Relaxed structures: NaInGe2O6

One point defect at a time was put into NaInGe2O6: O vacancy (2-fold site); O vacancy (3-fold site); F interstitial. The perfect cell has 40 atoms. Its lattice was held, and the atoms relaxed.

NaInGe2O6 (C2/c), relaxed in HSE06:
{"group": "C2/c", "cell": {"a": 10.289, "b": 9.215, "c": 5.635, "beta": 107.77}, "sites": [["Ge", "8f", 0.209, 0.0902, 0.2536], ["In", "4e", 0, 0.3993, 0.25], ["Na", "4e", 0, 0.1994, 0.75], ["O", "8f", 0.1125, 0.4187, 0.6425], ["O", "8f", 0.1413, 0.014, 0.4784], ["O", "8f", 0.1424, 0.2602, 0.1726]]}

NaInGe2O6 (C2/c), relaxed in PBEsol:
{"group": "C2/c", "cell": {"a": 10.28, "b": 9.146, "c": 5.606, "beta": 106.96}, "sites": [["Ge", "8f", 0.2098, 0.0911, 0.2566], ["In", "4e", 0, 0.3983, 0.25], ["Na", "4e", 0, 0.1943, 0.75], ["O", "8f", 0.1111, 0.4165, 0.6429], ["O", "8f", 0.1396, 0.0234, 0.4905], ["O", "8f", 0.1436, 0.2622, 0.1624]]}

NaInGe2O6 (C2/c), relaxed in r2SCAN:
{"group": "C2/c", "cell": {"a": 10.256, "b": 9.156, "c": 5.603, "beta": 107.16}, "sites": [["Ge", "8f", 0.2089, 0.091, 0.254], ["In", "4e", 0, 0.3994, 0.25], ["Na", "4e", 0, 0.1956, 0.75], ["O", "8f", 0.1124, 0.4169, 0.6435], ["O", "8f", 0.1403, 0.0209, 0.4861], ["O", "8f", 0.1426, 0.2613, 0.1643]]}

NaInGe2O6 (C2/c), relaxed in r2SCAN+D3(BJ):
{"group": "C2/c", "cell": {"a": 10.217, "b": 9.099, "c": 5.573, "beta": 106.82}, "sites": [["Ge", "8f", 0.209, 0.0914, 0.2539], ["In", "4e", 0, 0.3994, 0.25], ["Na", "4e", 0, 0.194, 0.75], ["O", "8f", 0.1123, 0.4159, 0.6437], ["O", "8f", 0.1399, 0.0242, 0.4898], ["O", "8f", 0.1428, 0.2621, 0.1602]]}

A neutral O vacancy (2-fold site) in NaInGe2O6 (C2/c), 40-atom cell, relaxed in HSE06:
39
Lattice="3.4551 -4.6074 5.3464 3.4551 4.6074 5.3464 -6.8334 -4.6074 5.4055" pbc="T T T"
O 0.645 -0.182 2.656
Na -1.371 -1.96 3.943
Ge 0.791 0.627 4.282
O 2.296 -2.215 4.456
O -2.617 -3.871 4.593
O 2.541 0.724 4.62
O -0.576 -2.227 6.122
Ge 0.11 -0.681 6.5
Ge 0.893 -5.453 6.655
In -2.077 -3.618 6.691
In 3.072 0.906 6.7
Ge -5.12 -5.418 6.787
Na 3.081 -2.804 6.781
O 1.421 2.183 7.076
O -3.669 -2.37 7.162
O -3.451 -5.316 7.312
O 1.724 -0.771 7.255
O -0.964 -0.001 7.779
O 1.129 -4.479 8.134
O -1.604 -3.84 8.797
O 3.559 0.69 8.793
O -1.368 -6.81 9.002
O 3.645 -2.414 9.197
Ge 0.051 -3.767 9.348
Ge 5.219 0.832 9.344
In -2.955 -5.515 9.414
In 2.163 -0.952 9.373
Ge -0.818 0.816 9.358
Na -3.032 -1.874 9.453
O 0.564 -2.206 9.822
O -1.873 0.099 10.602
O 0.335 -4.736 10.814
O 5.448 -0.167 10.796
O -2.406 -5.359 11.518
O 2.686 -0.691 11.479
O -2.192 -2.388 11.7
Ge -0.74 -5.418 12.045
Na 1.22 -2.694 12.123
O -0.527 -4.436 13.516

A neutral O vacancy (2-fold site) in NaInGe2O6 (C2/c), 40-atom cell, relaxed in PBEsol:
39
Lattice="3.4939 -4.5728 5.3695 3.4939 4.5728 5.3695 -6.7858 -4.5728 5.3486" pbc="T T T"
O 0.623 -0.25 2.703
Na -1.333 -1.891 3.925
Ge 0.828 0.622 4.309
O 2.301 -2.174 4.526
O -2.564 -3.816 4.571
O 2.591 0.741 4.628
O -5.323 -4.4 5.262
O -0.493 -2.244 6.085
Ge 0.17 -0.69 6.519
Ge 0.929 -5.426 6.634
In -2.028 -3.581 6.677
In 3.122 0.906 6.717
Ge -5.059 -5.384 6.757
Na 3.136 -2.821 6.803
O 1.425 2.128 7.103
O -3.642 -2.364 7.177
O -3.378 -5.287 7.28
O 1.798 -0.787 7.267
O -0.945 -0.075 7.817
O 1.219 -4.385 8.078
O -1.552 -3.789 8.788
O 3.607 0.709 8.818
O -1.257 -6.726 8.941
O 3.74 -2.38 9.194
Ge 0.12 -3.73 9.324
In -2.876 -5.479 9.388
Na -2.953 -1.813 9.425
In 2.231 -0.945 9.387
Ge -0.738 0.822 9.362
Ge 5.28 0.841 9.365
O 0.606 -2.165 9.86
O 0.468 -4.758 10.759
O 5.554 -0.236 10.774
O -2.325 -5.337 11.497
O 2.744 -0.71 11.497
O -2.067 -2.392 11.628
Ge -0.643 -5.375 12.016
Na 1.303 -2.709 12.131
O -0.386 -4.321 13.451

A neutral O vacancy (2-fold site) in NaInGe2O6 (C2/c), 40-atom cell, relaxed in r2SCAN:
39
Lattice="3.4749 -4.578 5.3538 3.4749 4.578 5.3538 -6.7813 -4.578 5.3539" pbc="T T T"
O 0.631 -0.234 2.677
Na -1.336 -1.906 3.929
Ge 0.808 0.623 4.281
O 2.304 -2.191 4.503
O -2.578 -3.825 4.564
O 2.559 0.737 4.614
O -5.305 -4.426 5.243
O -0.511 -2.245 6.093
Ge 0.149 -0.691 6.492
Ge 0.922 -5.425 6.641
Ge -5.065 -5.389 6.74
In -2.038 -3.598 6.669
In 3.1 0.903 6.701
Na 3.112 -2.814 6.783
O 1.432 2.152 7.096
O -3.637 -2.362 7.159
O 1.765 -0.781 7.246
O -3.396 -5.292 7.27
O -0.943 -0.055 7.786
O 1.187 -4.4 8.085
O -1.557 -3.797 8.78
O 3.594 0.705 8.799
O -1.287 -6.745 8.937
O 3.7 -2.39 9.165
Ge 0.103 -3.731 9.323
Ge -0.759 0.822 9.334
In -2.89 -5.477 9.377
Na -2.97 -1.828 9.414
In 2.209 -0.939 9.365
Ge 5.256 0.835 9.352
O 0.597 -2.174 9.837
O 0.425 -4.746 10.759
O 5.509 -0.219 10.767
O -2.335 -5.337 11.485
O 2.732 -0.708 11.476
O -2.098 -2.386 11.619
Ge -0.665 -5.383 12.01
Na 1.277 -2.704 12.108
O -0.425 -4.351 13.449

A neutral O vacancy (2-fold site) in NaInGe2O6 (C2/c), 40-atom cell, relaxed in r2SCAN+D3(BJ):
39
Lattice="3.4788 -4.5494 5.3462 3.4788 4.5494 5.3462 -6.7378 -4.5494 5.3132" pbc="T T T"
O 0.625 -0.265 2.687
Na -1.314 -1.875 3.911
Ge 0.817 0.616 4.275
O -2.552 -3.79 4.539
O 2.303 -2.17 4.519
O 2.564 0.742 4.603
O -5.279 -4.371 5.222
O -0.478 -2.244 6.059
Ge 0.173 -0.691 6.468
Ge 0.937 -5.396 6.62
In -2.01 -3.574 6.64
Ge -5.024 -5.359 6.7
In 3.109 0.898 6.687
Na 3.126 -2.807 6.771
O -3.61 -2.352 7.141
O 1.434 2.126 7.089
O -3.36 -5.265 7.234
O 1.783 -0.785 7.226
O -0.924 -0.075 7.765
O 1.216 -4.348 8.043
O -1.525 -3.763 8.748
O 3.608 0.71 8.781
O -1.241 -6.69 8.884
O 3.718 -2.375 9.132
In -2.848 -5.442 9.336
Ge 0.132 -3.701 9.289
In 2.23 -0.931 9.339
Ge -0.724 0.822 9.297
Ge 5.266 0.835 9.338
Na -2.926 -1.802 9.371
O 0.613 -2.148 9.822
O 0.473 -4.735 10.708
O 5.529 -0.245 10.729
O -2.288 -5.311 11.44
O 2.753 -0.714 11.447
O -2.043 -2.379 11.551
Ge -0.621 -5.348 11.966
Na 1.311 -2.697 12.07
O -0.37 -4.295 13.385

A neutral O vacancy (3-fold site) in NaInGe2O6 (C2/c), 40-atom cell, relaxed in HSE06:
39
Lattice="3.4551 -4.6074 5.3464 3.4551 4.6074 5.3464 -6.8334 -4.6074 5.4055" pbc="T T T"
O 0.672 -0.142 2.58
Ge 0.879 0.84 4.044
Ge -4.355 -3.465 4.104
Na -1.202 -1.844 4.057
O 2.322 -2.252 4.45
O -2.64 -3.82 4.634
O 2.547 0.73 4.587
O -0.199 0.115 5.242
O -5.311 -4.488 5.289
O -0.554 -2.344 6.418
Ge 0.897 -5.463 6.647
Ge -5.101 -5.442 6.746
In -2.132 -3.69 6.703
Na 2.99 -2.791 6.725
In 3.031 0.92 6.686
Ge -0.013 -0.752 6.787
O 1.424 2.192 7.113
O -3.701 -2.402 7.219
O -3.428 -5.421 7.323
O 1.676 -0.73 7.287
O -1.046 0.086 7.935
O 1.144 -4.498 8.121
O -1.593 -3.988 8.805
O 3.532 0.757 8.798
O 3.745 -2.209 8.974
Ge 0.069 -3.821 9.339
Ge 5.2 0.81 9.322
In -2.95 -5.574 9.417
Na -2.85 -1.792 9.414
In 2.13 -0.896 9.382
O 0.576 -2.256 9.796
O 0.273 -4.835 10.792
O 5.427 -0.171 10.78
O -2.452 -5.393 11.5
O 2.674 -0.772 11.491
O -2.203 -2.41 11.68
Na 1.287 -2.841 11.96
Ge -0.792 -5.467 12.06
O -0.563 -4.44 13.484

A neutral O vacancy (3-fold site) in NaInGe2O6 (C2/c), 40-atom cell, relaxed in PBEsol:
39
Lattice="3.4939 -4.5728 5.3695 3.4939 4.5728 5.3695 -6.7858 -4.5728 5.3486" pbc="T T T"
O 0.654 -0.236 2.658
Na -1.158 -1.785 4.043
Ge -4.318 -3.421 4.079
Ge 0.918 0.841 4.066
O 2.322 -2.221 4.516
O -2.594 -3.774 4.607
O 2.6 0.738 4.598
O -5.315 -4.353 5.324
O -0.2 0.206 5.302
O -0.469 -2.35 6.355
Ge 0.945 -5.428 6.63
Ge -5.042 -5.407 6.722
In -2.081 -3.653 6.681
Na 3.057 -2.818 6.738
In 3.079 0.924 6.701
Ge 0.045 -0.755 6.802
O -3.665 -2.393 7.238
O 1.442 2.159 7.179
O -3.352 -5.399 7.284
O 1.748 -0.744 7.29
O -1.029 0.005 7.989
O 1.249 -4.378 8.057
O -1.534 -3.942 8.782
O 3.581 0.768 8.819
O 3.841 -2.174 8.941
Ge 0.141 -3.781 9.31
Ge 5.264 0.809 9.336
In -2.863 -5.558 9.384
Na -2.765 -1.73 9.382
In 2.205 -0.898 9.39
O 0.617 -2.214 9.835
O 0.388 -4.879 10.717
O 5.545 -0.262 10.743
O -2.377 -5.368 11.478
O 2.745 -0.788 11.507
O -2.085 -2.408 11.596
Ge -0.701 -5.43 12.027
Na 1.387 -2.866 11.963
O -0.422 -4.32 13.402

A neutral O vacancy (3-fold site) in NaInGe2O6 (C2/c), 40-atom cell, relaxed in r2SCAN:
39
Lattice="3.4749 -4.578 5.3538 3.4749 4.578 5.3538 -6.7813 -4.578 5.3539" pbc="T T T"
O 0.661 -0.204 2.62
Na -1.169 -1.797 4.035
Ge 0.906 0.84 4.042
Ge -4.325 -3.433 4.063
O 2.313 -2.223 4.492
O -2.613 -3.778 4.6
O 2.576 0.731 4.58
O -5.296 -4.388 5.294
O -0.193 0.181 5.27
O -0.497 -2.345 6.35
Ge 0.933 -5.432 6.634
Ge -5.047 -5.412 6.706
In -2.092 -3.666 6.675
Na 3.028 -2.809 6.725
In 3.06 0.913 6.681
Ge 0.028 -0.759 6.773
O 1.441 2.169 7.148
O -3.66 -2.388 7.223
O -3.371 -5.401 7.278
O 1.718 -0.743 7.271
O -1.027 0.014 7.956
O 1.212 -4.41 8.07
O -1.538 -3.951 8.777
O 3.564 0.766 8.801
O 3.803 -2.184 8.935
Ge 0.124 -3.786 9.314
Ge 5.233 0.813 9.328
In -2.868 -5.565 9.374
Na -2.781 -1.748 9.373
In 2.179 -0.889 9.37
O 0.609 -2.223 9.808
O 0.354 -4.85 10.734
O 5.495 -0.229 10.745
O -2.381 -5.372 11.468
O 2.726 -0.783 11.485
O -2.114 -2.403 11.595
Na 1.362 -2.859 11.941
Ge -0.719 -5.432 12.028
O -0.464 -4.348 13.412

A neutral O vacancy (3-fold site) in NaInGe2O6 (C2/c), 40-atom cell, relaxed in r2SCAN+D3(BJ):
39
Lattice="3.4788 -4.5494 5.3462 3.4788 4.5494 5.3462 -6.7378 -4.5494 5.3132" pbc="T T T"
O 0.657 -0.231 2.63
Ge -4.302 -3.402 4.032
Na -1.149 -1.771 4.016
Ge 0.921 0.838 4.03
O 2.307 -2.2 4.503
O -2.596 -3.74 4.573
O 2.587 0.728 4.567
O -5.272 -4.328 5.281
O -0.183 0.209 5.268
O -0.468 -2.338 6.307
Ge 0.952 -5.4 6.612
In -2.066 -3.643 6.646
Ge -5.004 -5.382 6.666
Na 3.042 -2.805 6.711
In 3.069 0.905 6.663
Ge 0.049 -0.757 6.75
O 1.448 2.149 7.148
O -3.332 -5.377 7.239
O -3.629 -2.376 7.209
O 1.735 -0.748 7.249
O -1.009 -0.01 7.944
O 1.245 -4.354 8.027
O -1.503 -3.924 8.741
O 3.575 0.77 8.782
O 3.827 -2.163 8.898
In -2.81 -5.551 9.33
Ge 0.155 -3.758 9.28
Na -2.74 -1.727 9.332
In 2.2 -0.881 9.343
Ge 5.241 0.813 9.312
O 0.628 -2.198 9.792
O 0.397 -4.844 10.68
O 5.518 -0.257 10.704
O -2.335 -5.347 11.424
O -2.061 -2.395 11.525
O 2.751 -0.786 11.456
Na 1.401 -2.853 11.903
Ge -0.677 -5.399 11.985
O -0.411 -4.29 13.345

A neutral F interstitial in NaInGe2O6 (C2/c), 40-atom cell, spin-polarized, relaxed in HSE06:
41
Lattice="3.4551 -4.6074 5.3464 3.4551 4.6074 5.3464 -6.8334 -4.6074 5.4055" pbc="T T T"
O 0.702 -0.188 2.628
Na -1.234 -1.834 4.056
Ge 0.891 0.817 4.066
O 2.362 -2.258 4.472
O -2.536 -3.84 4.612
O 2.536 0.712 4.636
O -5.223 -4.51 5.309
O -0.187 0.133 5.286
O 1.933 -4.737 5.545
O 3.831 2.679 6.135
O -0.496 -2.396 6.307
Ge 0.868 -5.469 6.745
In -2.085 -3.651 6.745
Na 3.028 -2.813 6.729
In 2.914 0.85 6.74
Ge -5.044 -5.449 6.794
Ge 0.021 -0.831 6.758
O -3.719 -2.405 7.101
O 1.315 2.149 7.181
O 1.685 -0.802 7.317
O -3.413 -5.186 7.406
O -1.034 -0.13 7.977
O 1.149 -4.503 8.204
O 3.579 0.755 8.787
O -1.571 -3.811 8.887
O -1.336 -6.809 9.022
O 3.802 -2.231 8.955
Na -2.921 -1.839 9.284
In -2.919 -5.515 9.449
Ge 0.094 -3.778 9.421
In 2.233 -0.932 9.424
Ge 5.232 0.799 9.387
Ge -0.747 0.85 9.436
O 0.658 -2.214 9.823
O 0.329 -4.764 10.878
O -2.433 -5.263 11.547
O 2.674 -0.743 11.523
F -1.063 -2.623 12.019
Ge -0.773 -5.42 12.091
Na 1.331 -2.733 12.115
O -0.532 -4.621 13.655

A neutral F interstitial in NaInGe2O6 (C2/c), 40-atom cell, spin-polarized, relaxed in PBEsol:
41
Lattice="3.4939 -4.5728 5.3695 3.4939 4.5728 5.3695 -6.7858 -4.5728 5.3486" pbc="T T T"
O 0.681 -0.243 2.706
Na -1.165 -1.774 4.043
Ge 0.935 0.831 4.099
O 2.37 -2.233 4.541
O -2.476 -3.789 4.583
O 2.6 0.725 4.644
O -5.221 -4.325 5.33
O -0.179 0.214 5.345
O 3.838 2.731 6.099
O -0.413 -2.396 6.265
Ge 0.911 -5.459 6.75
Ge -5.038 -5.405 6.746
In -2.033 -3.632 6.714
Na 3.109 -2.821 6.746
In 3.007 0.889 6.75
Ge 0.095 -0.828 6.774
O -3.688 -2.426 7.11
O 1.332 2.087 7.244
O -3.366 -5.212 7.336
O 1.776 -0.806 7.313
O -0.992 -0.199 8.028
O 1.247 -4.416 8.163
O 3.641 0.765 8.815
O -1.22 -6.715 8.931
O -1.523 -3.782 8.857
O 3.912 -2.178 8.95
Na -2.794 -1.791 9.226
In -2.854 -5.491 9.405
Ge 0.154 -3.75 9.398
In 2.299 -0.932 9.421
Ge 5.306 0.788 9.409
Ge -0.662 0.873 9.432
O 0.68 -2.172 9.856
O 0.442 -4.779 10.836
O 5.513 -0.201 10.9
O -2.356 -5.257 11.518
O 2.751 -0.763 11.531
F -1.072 -2.678 12.033
Ge -0.686 -5.401 12.065
Na 1.422 -2.766 12.102
O -0.367 -4.554 13.613

A neutral F interstitial in NaInGe2O6 (C2/c), 40-atom cell, spin-polarized, relaxed in r2SCAN:
41
Lattice="3.4749 -4.578 5.3538 3.4749 4.578 5.3538 -6.7813 -4.578 5.3539" pbc="T T T"
O 0.693 -0.23 2.668
Na -1.185 -1.789 4.036
Ge 0.919 0.825 4.07
O 2.366 -2.234 4.509
O -2.493 -3.799 4.578
O 2.567 0.724 4.63
O -5.201 -4.392 5.305
O -0.175 0.188 5.309
O 3.832 2.701 6.098
O -0.439 -2.392 6.257
Ge 0.901 -5.451 6.743
Ge -5.016 -5.417 6.743
In -2.041 -3.638 6.711
Na 3.073 -2.819 6.728
Ge 0.069 -0.831 6.745
In 2.966 0.863 6.737
O -3.684 -2.414 7.096
O 1.333 2.112 7.214
O -3.368 -5.198 7.343
O 1.735 -0.81 7.3
O -0.999 -0.181 7.99
O 1.213 -4.436 8.169
O 3.621 0.765 8.793
O -1.255 -6.743 8.944
O -1.523 -3.78 8.857
O 3.865 -2.197 8.927
Na -2.812 -1.792 9.22
In -2.86 -5.483 9.403
Ge 0.143 -3.751 9.4
In 2.278 -0.925 9.408
Ge 5.274 0.794 9.398
Ge -0.686 0.861 9.407
O 0.679 -2.182 9.836
O 0.406 -4.768 10.837
O 5.455 -0.173 10.883
O -2.363 -5.25 11.511
O 2.729 -0.759 11.515
F -1.058 -2.656 11.995
Ge -0.705 -5.4 12.063
Na 1.382 -2.75 12.091
O -0.419 -4.566 13.608

A neutral F interstitial in NaInGe2O6 (C2/c), 40-atom cell, spin-polarized, relaxed in r2SCAN+D3(BJ):
41
Lattice="3.4788 -4.5494 5.3462 3.4788 4.5494 5.3462 -6.7378 -4.5494 5.3132" pbc="T T T"
O 0.689 -0.255 2.682
Na -1.16 -1.763 4.017
Ge 0.931 0.825 4.06
O 2.362 -2.213 4.517
O -2.464 -3.766 4.552
O 2.577 0.728 4.619
O -5.172 -4.319 5.29
O -0.166 0.215 5.308
O 3.826 2.703 6.063
O -0.407 -2.385 6.216
Ge -4.982 -5.383 6.699
Ge 0.916 -5.426 6.729
In -2.01 -3.619 6.678
Na 3.09 -2.813 6.713
Ge 0.095 -0.828 6.722
In 2.985 0.866 6.722
O -3.656 -2.414 7.078
O 1.341 2.085 7.217
O -3.333 -5.184 7.297
O 1.757 -0.814 7.277
O -0.974 -0.204 7.978
O 1.244 -4.386 8.131
O -1.491 -3.75 8.821
O 3.637 0.769 8.774
O -1.208 -6.686 8.885
O 3.891 -2.174 8.889
Na -2.754 -1.768 9.163
In -2.82 -5.45 9.358
Ge 0.171 -3.725 9.369
In 2.3 -0.92 9.38
Ge 5.284 0.789 9.384
Ge -0.649 0.865 9.369
O 0.693 -2.158 9.823
O 0.447 -4.76 10.79
O 5.478 -0.197 10.854
O -2.319 -5.228 11.464
O 2.756 -0.766 11.483
Ge -0.666 -5.374 12.021
F -1.046 -2.66 11.954
Na 1.413 -2.749 12.053
O -0.357 -4.525 13.552
